Ti3V3Pb2O (P1)

Ti3V3Pb2O was modelled from Ti6Pb2O (P-3m1) by replacing 50% of the Ti by V in an ordered pattern.

How was it computed?
VASP relaxed the cell in r2SCAN, with PBE PAW potentials (O, Ti_sv, V_sv, Pb_d), a 520 eV cutoff, Gaussian smearing of 0.1 eV. A copy was also relaxed with PBEsol (VASP).

Computing times, on virtual CPUs of a shared AMD EPYC server
Method | k-points | One run
r2SCAN (VASP) | 6×6×6 | not given
r2SCAN (GPAW) | 6×6×6 | 22 min on 8 CPUs
PBEsol (VASP) | 6×6×6 | not given
r2SCAN-L (VASP) | 6×6×6 | not given
One run is the wall time to compute the 9-atom cell from scratch, at fixed geometry with those k-points, plus any analysis of its bands, orbitals and charges, which differs between methods.

The density of states is a broadened average over interpolated bands, and can be 20% or more from the value at the Fermi level itself.

Where are the atoms?
The crystal is triclinic (P1). Its primitive cell in extended XYZ format, in Å:
9
Lattice="6.1636 0.0218 -0.0097 -3.0634 4.8887 -0.1272 -0.009 -0.1221 4.6279" pbc="T T T"
O 3.108 4.887 -0.13
Ti 1.454 0.928 1.188
Ti 1.645 3.861 3.299
Ti 4.735 0.956 1.191
V -1.684 3.848 3.249
V 3.133 3.411 1.242
V -0.009 1.381 3.302
Pb 3.085 1.421 3.504
Pb -0.002 3.372 0.982

What is known of its stability?
Its r2SCAN energy of mixing from Ti6Pb2O and V6Pb2O in the P-3m1 structure is −21 meV/atom.

What does the calculation predict?
Formation energy (eV/atom): r2SCAN gives −0.582, PBEsol gives −0.555
Volume per atom (Å³): r2SCAN gives 15.52, PBEsol gives 15.13
Density of states within 0.4 eV of E_F (states/eV per atom): r2SCAN gives 0.70, PBEsol gives 0.77

It has no band gap in r2SCAN, and the states at the Fermi level are mainly V d and Ti d. The machine-learned potential SevenNet-0 has no result, as it relaxes the crystal to another structure.